Relaxed structures: GeSb2S4

Biaxial strain was applied to GeSb2S4 in the (0001) plane. Positive strain is tensile. Indices refer to the conventional cell of the ordered crystal (R-3m). The atoms and the rest of the lattice relaxed, so that the only stress is the imposed one.

GeSb2S4 (R-3m), unstable to distortion according to a learned potential, relaxed in LDA (CP2K):
{"group": "R-3m", "cell": {"a": 3.451, "c": 42.652}, "sites": [["Ge", "3a", 0, 0, 0], ["S", "6c", 0, 0, 0.3013], ["S", "6c", 0, 0, 0.424], ["Sb", "6c", 0, 0, 0.13]]}

GeSb2S4 (R-3m), -1% biaxial strain in the (0001) plane, relaxed in r2SCAN+rVV10 (our DFT code):
{"group": "R-3m", "cell": {"a": 3.417, "c": 46.418}, "sites": [["Ge", "3a", 0, 0, 0], ["S", "6c", 0, 0, 0.3036], ["S", "6c", 0, 0, 0.4268], ["Sb", "6c", 0, 0, 0.1296]]}

GeSb2S4 (R-3m), -1% biaxial strain in the (0001) plane, relaxed in rVV10 (our DFT code):
{"group": "R-3m", "cell": {"a": 3.517, "c": 45.323}, "sites": [["Ge", "3a", 0, 0, 0], ["S", "6c", 0, 0, 0.3022], ["S", "6c", 0, 0, 0.4259], ["Sb", "6c", 0, 0, 0.1299]]}

GeSb2S4 (R-3m), -1% biaxial strain in the (0001) plane, relaxed in LDA (CP2K):
{"group": "R-3m", "cell": {"a": 3.417, "c": 43.223}, "sites": [["Ge", "3a", 0, 0, 0], ["S", "6c", 0, 0, 0.3015], ["S", "6c", 0, 0, 0.4244], ["Sb", "6c", 0, 0, 0.1301]]}

GeSb2S4 (R-3m), -0.5% biaxial strain in the (0001) plane, relaxed in r2SCAN+rVV10 (our DFT code):
{"group": "R-3m", "cell": {"a": 3.434, "c": 46.229}, "sites": [["Ge", "3a", 0, 0, 0], ["S", "6c", 0, 0, 0.3035], ["S", "6c", 0, 0, 0.4268], ["Sb", "6c", 0, 0, 0.1297]]}

GeSb2S4 (R-3m), -0.5% biaxial strain in the (0001) plane, relaxed in rVV10 (our DFT code):
{"group": "R-3m", "cell": {"a": 3.535, "c": 45.103}, "sites": [["Ge", "3a", 0, 0, 0], ["S", "6c", 0, 0, 0.3022], ["S", "6c", 0, 0, 0.4258], ["Sb", "6c", 0, 0, 0.1299]]}

GeSb2S4 (R-3m), -0.5% biaxial strain in the (0001) plane, relaxed in LDA (CP2K):
{"group": "R-3m", "cell": {"a": 3.434, "c": 42.94}, "sites": [["Ge", "3a", 0, 0, 0], ["S", "6c", 0, 0, 0.3014], ["S", "6c", 0, 0, 0.4242], ["Sb", "6c", 0, 0, 0.13]]}

GeSb2S4 (R-3m), +0.5% biaxial strain in the (0001) plane, relaxed in r2SCAN+rVV10 (our DFT code):
{"group": "R-3m", "cell": {"a": 3.468, "c": 45.837}, "sites": [["Ge", "3a", 0, 0, 0], ["S", "6c", 0, 0, 0.3034], ["S", "6c", 0, 0, 0.4269], ["Sb", "6c", 0, 0, 0.1298]]}

GeSb2S4 (R-3m), +0.5% biaxial strain in the (0001) plane, relaxed in rVV10 (our DFT code):
{"group": "R-3m", "cell": {"a": 3.57, "c": 44.623}, "sites": [["Ge", "3a", 0, 0, 0], ["S", "6c", 0, 0, 0.302], ["S", "6c", 0, 0, 0.4256], ["Sb", "6c", 0, 0, 0.1299]]}

GeSb2S4 (R-3m), +0.5% biaxial strain in the (0001) plane, relaxed in LDA (CP2K) (doubtful: it relaxed to a cell whose proportions differ from the given one's by over 8%):
{"group": "R-3m", "cell": {"a": 3.469, "c": 42.321}, "sites": [["Ge", "3a", 0, 0, 0], ["S", "6c", 0, 0, 0.3011], ["S", "6c", 0, 0, 0.4237], ["Sb", "6c", 0, 0, 0.1299]]}

GeSb2S4 (R-3m), +1% biaxial strain in the (0001) plane, relaxed in r2SCAN+rVV10 (our DFT code):
{"group": "R-3m", "cell": {"a": 3.486, "c": 45.62}, "sites": [["Ge", "3a", 0, 0, 0], ["S", "6c", 0, 0, 0.3034], ["S", "6c", 0, 0, 0.4267], ["Sb", "6c", 0, 0, 0.1297]]}

GeSb2S4 (R-3m), +1% biaxial strain in the (0001) plane, relaxed in rVV10 (our DFT code):
{"group": "R-3m", "cell": {"a": 3.588, "c": 44.378}, "sites": [["Ge", "3a", 0, 0, 0], ["S", "6c", 0, 0, 0.3019], ["S", "6c", 0, 0, 0.4255], ["Sb", "6c", 0, 0, 0.1299]]}

GeSb2S4 (R-3m), +1% biaxial strain in the (0001) plane, relaxed in LDA (CP2K) (doubtful: it relaxed to a cell whose proportions differ from the given one's by over 8%):
{"group": "R-3m", "cell": {"a": 3.486, "c": 41.984}, "sites": [["Ge", "3a", 0, 0, 0], ["S", "6c", 0, 0, 0.3009], ["S", "6c", 0, 0, 0.4234], ["Sb", "6c", 0, 0, 0.1298]]}

GeSb2S4 (R-3m), +1% biaxial strain in the (0001) plane, other dimensions held, relaxed in r2SCAN+rVV10 (our DFT code):
{"group": "R-3m", "cell": {"a": 3.486, "c": 46.035}, "sites": [["Ge", "3a", 0, 0, 0], ["S", "6c", 0, 0, 0.3036], ["S", "6c", 0, 0, 0.4271], ["Sb", "6c", 0, 0, 0.1298]]}

GeSb2S4 (R-3m), +1% biaxial strain in the (0001) plane, other dimensions held, relaxed in rVV10 (our DFT code):
{"group": "R-3m", "cell": {"a": 3.588, "c": 44.868}, "sites": [["Ge", "3a", 0, 0, 0], ["S", "6c", 0, 0, 0.3022], ["S", "6c", 0, 0, 0.4258], ["Sb", "6c", 0, 0, 0.1298]]}

GeSb2S4 (R-3m), +1% biaxial strain in the (0001) plane, other dimensions held, relaxed in LDA (CP2K):
{"group": "R-3m", "cell": {"a": 3.486, "c": 42.651}, "sites": [["Ge", "3a", 0, 0, 0], ["S", "6c", 0, 0, 0.3014], ["S", "6c", 0, 0, 0.424], ["Sb", "6c", 0, 0, 0.1298]]}
